Tetragonal RbCsCaH4 from first principles

This crystal was modelled from RbKCaH4 (I4mm) by replacing K by Cs.

How was it computed?
Structure relaxed by r2SCAN in our DFT code. Also run on that structure: G0W0@HSE06 (VASP) and the hybrid HISS+SOC (our DFT code). Relaxed separately: PBEsol (our DFT code).

Computing times, on virtual CPUs of a shared AMD EPYC server
Method | k-points | One run
r2SCAN (our DFT code) | 6×6×6 | 34 s on 1 CPU
PBEsol (our DFT code) | 6×6×6 | 19 s on 1 CPU
r2SCAN+D3(BJ) (our DFT code) | 6×6×6 | 62 s on 1 CPU
OFR2 (VASP) | 6×6×6 | not given
HSE06 (our DFT code) | 4×4×4 | 38 s on 1 CPU
HISS+SOC (our DFT code) | 4×4×4 | 2.5 min on 2 CPUs
G0W0@HSE06 (VASP) | 4×4×4 | not given
evGW0@r2SCAN (VASP) | 4×4×4 | not given
RPA@r2SCAN (VASP) | n/a | not given
G0W0+BSE (VASP) | 6×6×6 | not given
One run is the wall time to compute the 7-atom cell from scratch, at fixed geometry with those k-points, plus any analysis of its bands, orbitals and charges, which differs between methods. The time of a method with +BSE in its name includes its semilocal bands and screening, but not the run whose gap it borrows. The RPA's time for a cell covers about twenty starts of its program, on the primitive cell and several k-meshes, which count as one run.

The G0W0@HSE06 gap is rough, as its basis and k-mesh aren't fully converged. HISS is a doubly range-separated hybrid on PBE, with exact exchange only at middle range.

What does the calculation predict?
Property | Method and value
Band gap (eV) | r2SCAN gives 3.56, G0W0@HSE06 gives 5.99, PBEsol gives 2.89, HISS+SOC gives 4.66
Formation energy (eV/atom) | r2SCAN gives −0.438, PBEsol gives −0.365
Volume per atom (Å³) | r2SCAN gives 22.36, PBEsol gives 21.47
Mean static permittivity | r2SCAN gives 8.4, PBEsol gives 9.5
Bulk modulus (GPa) | PBEsol gives 18
Harmonic-mean electron mass (m_e) | r2SCAN gives 0.770, PBEsol gives 0.728
Harmonic-mean hole mass (m_e) | r2SCAN gives 1.25, PBEsol gives 1.04
Mean electronic permittivity | r2SCAN gives 2.91, PBEsol gives 3.27
Shear modulus (GPa) | PBEsol gives 12
Debye temperature from elasticity (K) | PBEsol gives 242

In r2SCAN the gap is direct; the valence edge is mainly H s. The self-consistent evGW0@r2SCAN in the program VASP gives a band gap of 6.18 eV. Excitons were added by the Bethe-Salpeter equation (G0W0+BSE, in VASP), on r2SCAN bands moved rigidly to the gap of G0W0@HSE06. In tests, such excitons' binding energies lay 10 to 90% above those of published calculations. The ions are held still. In a polar crystal their screening weakens the real binding, at times severalfold if it is well under 1 eV. The equation's k-mesh and limited bands can put its refractive index 5% off, or 10% near the absorption edge. Too narrow a borrowed gap puts the excitons too low by as much, and an index too high. In G0W0+BSE, the lowest direct exciton's binding energy is 0.98 eV, the lowest bright exciton's energy is 5.02 eV and the mean refractive index at 589 nm is 1.74. The binding energy counts from the smallest direct gap, and that exciton is bright. The cohesive energies that follow leave out zero-point motion and spin-orbit coupling. Auxiliary-field quantum Monte Carlo (AFQMC, in our DFT code with VASP) gives a cohesive energy of 2.26 ± 0.05 eV/atom at the r2SCAN geometry, while PBEsol gives 2.21, r2SCAN gives 2.27, Hartree-Fock gives 1.63 and the RPA on Hartree-Fock's orbitals gives 2.14.

What is known of its stability?
At 0 K, r2SCAN finds no imaginary vibration at the zone centre. The RPA's numerical error is about 5 meV per atom in a crystal with a clear gap and 15 in one without, or at times three times that, so it doesn't resolve smaller differences. In RPA@r2SCAN (VASP), at the r2SCAN geometry, this crystal's formation energy from the elements is −0.442 eV/atom.

Where are the atoms?
The crystal is tetragonal, I4mm (No. 107), with a = 4.539 Å, c = 15.196 Å. Its sites are H 2a (0, 0, 0.5006), 2a (0, 0, 0.1975), 4b (0, 1/2, 0.3533); Cs 2a (0, 0, 0.7003); Ca 2a (0, 0, 0.3504); Rb 2a (0, 0, 0.9944). Ca has 6 H at 2.27 to 2.32 Å.